Relaxed structures: RuIr3O8

Shear strain was applied to RuIr3O8 between [001] and [100]. The strain is the decrease of the right angle between them, in hundredths of a radian. Indices refer to the conventional cell of the ordered crystal (C2/m). On the tetragonal axes of the simpler crystal in which Ru and Ir aren't told apart, [001] is of the type <100> and [100] is of the type <100>. Only the atoms relaxed in the strained cells.

RuIr3O8 (C2/m), +1.5% shear strain between [001] and [100], relaxed in r2SCAN (VASP):
{"group": "C2/m", "cell": {"a": 9.0, "b": 6.324, "c": 4.501, "beta": 90.81}, "sites": [["Ir", "2c", 0, 0, 0.5], ["Ir", "4e", 0.25, 0.25, 0], ["O", "4i", 0.1532, 0.5, 0.195], ["O", "4i", 0.1539, 0, 0.1913], ["O", "8j", 0.0953, 0.252, 0.6908], ["Ru", "2d", 0, 0.5, 0.5]]}

RuIr3O8 (C2/m), +1.5% shear strain between [001] and [100], relaxed in LDA (VASP):
{"group": "C2/m", "cell": {"a": 8.892, "b": 6.272, "c": 4.449, "beta": 90.85}, "sites": [["Ir", "2c", 0, 0, 0.5], ["Ir", "4e", 0.25, 0.25, 0], ["O", "4i", 0.1535, 0.5, 0.1947], ["O", "4i", 0.1539, 0, 0.1907], ["O", "8j", 0.095, 0.2524, 0.6901], ["Ru", "2d", 0, 0.5, 0.5]]}

RuIr3O8 (C2/m), +3% shear strain between [001] and [100], relaxed in r2SCAN (VASP):
{"group": "C2/m", "cell": {"a": 9.001, "b": 6.324, "c": 4.501, "beta": 91.67}, "sites": [["Ir", "2c", 0, 0, 0.5], ["Ir", "4e", 0.25, 0.25, 0], ["O", "4i", 0.1533, 0.5, 0.195], ["O", "4i", 0.1537, 0, 0.1915], ["O", "8j", 0.0951, 0.2521, 0.6905], ["Ru", "2d", 0, 0.5, 0.5]]}

RuIr3O8 (C2/m), +3% shear strain between [001] and [100], relaxed in LDA (VASP):
{"group": "C2/m", "cell": {"a": 8.893, "b": 6.272, "c": 4.449, "beta": 91.71}, "sites": [["Ir", "2c", 0, 0, 0.5], ["Ir", "4e", 0.25, 0.25, 0], ["O", "4i", 0.1535, 0.5, 0.1948], ["O", "4i", 0.1537, 0, 0.191], ["O", "8j", 0.0948, 0.2525, 0.6897], ["Ru", "2d", 0, 0.5, 0.5]]}

RuIr3O8 (C2/m), +4.5% shear strain between [001] and [100], relaxed in r2SCAN (VASP):
{"group": "C2/m", "cell": {"a": 9.002, "b": 6.324, "c": 4.502, "beta": 92.53}, "sites": [["Ir", "2c", 0, 0, 0.5], ["Ir", "4e", 0.25, 0.25, 0], ["O", "4i", 0.1534, 0.5, 0.1948], ["O", "4i", 0.1537, 0, 0.1917], ["O", "8j", 0.0949, 0.2522, 0.6901], ["Ru", "2d", 0, 0.5, 0.5]]}

RuIr3O8 (C2/m), +4.5% shear strain between [001] and [100], relaxed in LDA (VASP):
{"group": "C2/m", "cell": {"a": 8.894, "b": 6.272, "c": 4.45, "beta": 92.57}, "sites": [["Ir", "2c", 0, 0, 0.5], ["Ir", "4e", 0.25, 0.25, 0], ["O", "4i", 0.1536, 0.5, 0.1948], ["O", "4i", 0.1536, 0, 0.1912], ["O", "8j", 0.0946, 0.2526, 0.6893], ["Ru", "2d", 0, 0.5, 0.5]]}
